Relaxed structures: Ti6In2O

Films of Ti6In2O with (10-10) faces were cut to different thicknesses. Each has the bulk's composition, and bare surfaces. Indices refer to the conventional cell of the ordered crystal (P-3m1). The in-plane lattice was held at the bulk's, and all atoms relaxed.

The (10-10) surface of Ti6In2O (P-3m1), 5.1 Å film, relaxed in r2SCAN:
9
Lattice="4.7876 0 0 0 5.9155 0 0 0 16.3871" pbc="T T F"
In 1.116 0 6.453
Ti 1.109 2.958 6.495
Ti 3.478 1.531 7.387
Ti 3.478 4.384 7.387
O 0 2.958 8.194
Ti 1.309 1.531 9
Ti 1.309 4.384 9
In 3.672 0 9.934
Ti 3.678 2.958 9.892

The (10-10) surface of Ti6In2O (P-3m1), 5.1 Å film, relaxed in PBEsol:
9
Lattice="4.7432 0 0 0 5.8667 0 0 0 16.3871" pbc="T T F"
In 1.107 0 6.465
Ti 1.08 2.933 6.503
Ti 3.451 1.519 7.4
Ti 3.451 4.348 7.4
O 0 2.933 8.194
Ti 1.292 1.519 8.987
Ti 1.292 4.348 8.987
In 3.637 0 9.922
Ti 3.664 2.933 9.884

The (10-10) surface of Ti6In2O (P-3m1), 10.2 Å film, relaxed in r2SCAN:
18
Lattice="4.7876 0 0 0 5.9155 0 0 0 21.4679" pbc="T T F"
In 1.067 0 6.401
Ti 1.059 2.958 6.463
Ti 3.424 1.541 7.342
Ti 3.424 4.375 7.342
O 4.733 2.958 8.165
Ti 1.259 1.515 8.992
Ti 1.259 4.401 8.992
In 3.616 0 9.847
Ti 3.571 2.958 9.926
Ti 1.216 0 11.542
In 1.172 2.958 11.621
Ti 3.529 1.443 12.476
Ti 3.529 4.472 12.476
O 0.054 0 13.303
Ti 1.364 1.417 14.126
Ti 1.364 4.499 14.126
Ti 3.729 0 15.005
In 3.721 2.958 15.067

The (10-10) surface of Ti6In2O (P-3m1), 10.2 Å film, relaxed in PBEsol:
18
Lattice="4.7432 0 0 0 5.8667 0 0 0 21.4679" pbc="T T F"
In 1.046 0 6.431
Ti 1.016 2.933 6.491
Ti 3.393 1.528 7.375
Ti 3.393 4.339 7.375
O 4.68 2.933 8.192
Ti 1.235 1.505 8.997
Ti 1.235 4.362 8.997
In 3.577 0 9.856
Ti 3.551 2.933 9.937
Ti 1.192 0 11.531
In 1.166 2.933 11.612
Ti 3.508 1.429 12.471
Ti 3.508 4.438 12.471
O 0.063 0 13.276
Ti 1.35 1.406 14.093
Ti 1.35 4.461 14.093
Ti 3.727 0 14.977
In 3.697 2.933 15.037

The (10-10) surface of Ti6In2O (P-3m1), 15.2 Å film, relaxed in r2SCAN:
27
Lattice="4.7876 0 0 0 5.9155 0 0 0 26.5486" pbc="T T F"
In 1.047 0 6.37
Ti 1.041 2.958 6.434
Ti 3.407 1.539 7.314
Ti 3.407 4.377 7.314
O 4.715 2.958 8.136
Ti 1.241 1.516 8.963
Ti 1.241 4.399 8.963
In 3.606 0 9.822
Ti 3.546 2.958 9.89
Ti 1.223 0 11.548
In 1.148 2.958 11.566
Ti 3.506 1.453 12.439
Ti 3.506 4.462 12.439
O 0 0 13.274
Ti 1.281 1.453 14.109
Ti 1.281 4.462 14.109
Ti 3.564 0 15.001
In 3.64 2.958 14.983
In 1.182 0 16.727
Ti 1.241 2.958 16.659
Ti 3.547 1.516 17.586
Ti 3.547 4.399 17.586
O 0.073 2.958 18.412
Ti 1.38 1.539 19.235
Ti 1.38 4.377 19.235
Ti 3.747 2.958 20.114
In 3.74 0 20.179

The (10-10) surface of Ti6In2O (P-3m1), 15.2 Å film, relaxed in PBEsol:
27
Lattice="4.7432 0 0 0 5.8667 0 0 0 26.5486" pbc="T T F"
In 1.011 0 6.416
Ti 0.984 2.933 6.48
Ti 3.359 1.525 7.365
Ti 3.359 4.341 7.365
O 4.644 2.933 8.18
Ti 1.199 1.506 8.983
Ti 1.199 4.361 8.983
In 3.548 0 9.847
Ti 3.51 2.933 9.921
Ti 1.173 0 11.546
In 1.127 2.933 11.578
Ti 3.471 1.434 12.453
Ti 3.471 4.433 12.453
O 0 0 13.274
Ti 1.272 1.434 14.095
Ti 1.272 4.433 14.095
Ti 3.571 0 15.002
In 3.616 2.933 14.971
Ti 1.233 2.933 16.628
In 1.195 0 16.702
Ti 3.544 1.506 17.566
Ti 3.544 4.361 17.566
O 0.099 2.933 18.369
Ti 1.385 1.525 19.184
Ti 1.385 4.341 19.184
In 3.733 0 20.133
Ti 3.759 2.933 20.068

The (10-10) surface of Ti6In2O (P-3m1), 20.3 Å film, relaxed in r2SCAN:
36
Lattice="4.7876 0 0 0 5.9155 0 0 0 31.6293" pbc="T T F"
In 1.041 0 6.347
Ti 1.034 2.958 6.41
Ti 3.402 1.539 7.291
Ti 3.402 4.377 7.291
O 4.709 2.958 8.113
Ti 1.236 1.517 8.94
Ti 1.236 4.399 8.94
In 3.602 0 9.799
Ti 3.54 2.958 9.867
Ti 1.223 0 11.529
In 1.141 2.958 11.54
Ti 3.499 1.46 12.412
Ti 3.499 4.455 12.412
O 4.777 0 13.246
Ti 1.263 1.456 14.086
Ti 1.263 4.459 14.086
Ti 3.533 0 14.954
In 3.632 2.958 14.96
In 1.155 0 16.669
Ti 1.254 2.958 16.675
Ti 3.525 1.501 17.543
Ti 3.525 4.414 17.543
O 0.011 2.958 18.383
Ti 1.288 1.497 19.218
Ti 1.288 4.418 19.218
In 3.647 0 20.089
Ti 3.565 2.958 20.1
Ti 1.247 0 21.762
In 1.186 2.958 21.83
Ti 3.552 1.441 22.689
Ti 3.552 4.474 22.689
O 0.078 0 23.517
Ti 1.386 1.419 24.339
Ti 1.386 4.497 24.339
Ti 3.753 0 25.219
In 3.747 2.958 25.282

The (10-10) surface of Ti6In2O (P-3m1), 20.3 Å film, relaxed in PBEsol:
36
Lattice="4.7432 0 0 0 5.8667 0 0 0 31.6293" pbc="T T F"
In 1.02 0 6.416
Ti 0.995 2.933 6.48
Ti 3.367 1.524 7.363
Ti 3.367 4.342 7.363
O 4.652 2.933 8.177
Ti 1.204 1.506 8.984
Ti 1.204 4.361 8.984
In 3.555 0 9.845
Ti 3.51 2.933 9.915
Ti 1.182 0 11.555
In 1.123 2.933 11.572
Ti 3.466 1.443 12.442
Ti 3.466 4.424 12.442
O 4.727 0 13.267
Ti 1.242 1.44 14.094
Ti 1.242 4.427 14.094
Ti 3.518 0 14.969
In 3.596 2.933 14.965
In 1.148 0 16.664
Ti 1.225 2.933 16.66
Ti 3.501 1.494 17.535
Ti 3.501 4.373 17.535
O 0.016 2.933 18.362
Ti 1.277 1.491 19.187
Ti 1.277 4.376 19.187
In 3.62 0 20.057
Ti 3.561 2.933 20.075
Ti 1.233 0 21.714
In 1.189 2.933 21.784
Ti 3.539 1.428 22.645
Ti 3.539 4.439 22.645
O 0.091 0 23.452
Ti 1.376 1.409 24.266
Ti 1.376 4.458 24.266
Ti 3.748 0 25.15
In 3.723 2.933 25.213
